Relaxed structures: Na2Li2IrO4

One point defect at a time was put into Na2Li2IrO4: O vacancy (4-fold site); O vacancy (3-fold site). The perfect cell has 27 atoms. Its lattice was held, and the atoms relaxed.

A neutral O vacancy (4-fold site) in Na2Li2IrO4 (C2/m), 27-atom cell, spin-polarized, relaxed in r2SCAN:
26
Lattice="5.2293 -4.7925 -0.0691 5.2293 4.7925 -0.0691 -4.5989 0 6.0608" pbc="T T T"
Ir 0.023 0 0.036
O 4.116 -3.21 0.591
O 4.106 0 0.561
O 4.116 3.21 0.591
Na 2.523 -1.657 1.184
Na 7.711 0 1.165
Na 2.523 1.657 1.184
O 6.156 -1.632 1.76
O 6.156 1.632 1.76
Li 5.209 0 2.143
Li 5.029 -3.048 2.207
Li 5.029 3.048 2.207
Li 0.702 -3.206 3.758
Li 0.702 3.206 3.758
Li 0.623 0 3.942
O 4.954 0 4.016
O -0.27 -1.584 4.114
O -0.27 1.584 4.114
Na 3.414 -1.576 4.675
Na -1.879 0 4.737
Na 3.414 1.576 4.675
O 1.808 0 5.341
O 1.752 -3.183 5.37
O 1.752 3.183 5.37
Ir 0.648 -1.603 5.986
Ir 0.648 1.603 5.986

A neutral O vacancy (4-fold site) in Na2Li2IrO4 (C2/m), 27-atom cell, spin-polarized, relaxed in PBEsol:
26
Lattice="5.2392 -4.8001 -0.0535 5.2392 4.8001 -0.0535 -4.5897 0 6.0431" pbc="T T T"
Ir 0.029 0 0.044
O 4.148 -3.2 0.582
O 4.119 0 0.559
O 4.148 3.2 0.582
Na 2.524 -1.639 1.213
Na 7.736 0 1.193
Na 2.524 1.639 1.213
O 6.16 -1.63 1.763
O 6.16 1.63 1.763
Li 5.069 -3.087 2.212
Li 5.194 0 2.151
Li 5.069 3.087 2.212
Li 0.702 -3.225 3.761
Li 0.702 3.225 3.761
Li 0.662 0 3.913
O 4.937 0 4.02
O -0.237 -1.586 4.123
O -0.237 1.586 4.123
Na 3.428 -1.585 4.673
Na -1.853 0 4.733
Na 3.428 1.585 4.673
O 1.765 -3.2 5.386
O 1.796 0 5.373
O 1.765 3.2 5.386
Ir 0.666 -1.604 5.986
Ir 0.666 1.604 5.986

A neutral O vacancy (3-fold site) in Na2Li2IrO4 (C2/m), 27-atom cell, spin-polarized, relaxed in r2SCAN:
26
Lattice="5.2293 -4.7925 -0.0691 5.2293 4.7925 -0.0691 -4.5989 0 6.0608" pbc="T T T"
Ir 5.21 -1.463 -0.059
Ir 5.21 1.463 -0.059
O 4.104 -3.136 0.567
O 4.104 3.136 0.567
Na 2.427 -1.683 1.233
Na 7.748 0 1.21
Na 2.427 1.683 1.233
O 6.101 -1.535 1.764
O 0.922 0 1.799
O 6.101 1.535 1.764
Li 5.172 -3.168 2.149
Li 5.172 3.168 2.149
Li 5.144 0 2.216
Li 0.731 0 3.687
Li 0.684 -3.197 3.783
Li 0.684 3.197 3.783
O 4.906 0 4.122
O -0.228 -1.559 4.155
O -0.228 1.559 4.155
Na 3.389 -1.663 4.689
Na -1.816 0 4.747
Na 3.389 1.663 4.689
O 1.769 -3.254 5.338
O 1.769 3.254 5.338
O 1.774 0 5.358
Ir 5.849 0 5.918

A neutral O vacancy (3-fold site) in Na2Li2IrO4 (C2/m), 27-atom cell, spin-polarized, relaxed in PBEsol:
26
Lattice="5.2392 -4.8001 -0.0535 5.2392 4.8001 -0.0535 -4.5897 0 6.0431" pbc="T T T"
Ir 10.459 0 -0.105
Ir 5.22 -1.468 -0.045
Ir 5.22 1.468 -0.045
O 4.127 -3.156 0.57
O 4.127 3.156 0.57
Na 2.442 -1.679 1.24
Na 7.75 0 1.227
Na 2.442 1.679 1.24
O 6.11 -1.544 1.771
O 0.926 0 1.795
O 6.11 1.544 1.771
Li 5.182 -3.179 2.162
Li 5.155 0 2.223
Li 5.182 3.179 2.162
Li 0.744 0 3.693
Li 0.707 -3.202 3.779
Li 0.707 3.202 3.779
O 4.949 0 4.131
O -0.209 -1.559 4.157
O -0.209 1.559 4.157
Na 3.419 -1.654 4.697
Na 3.419 1.654 4.697
Na -1.809 0 4.751
O 1.767 -3.259 5.355
O 1.786 0 5.362
O 1.767 3.259 5.355
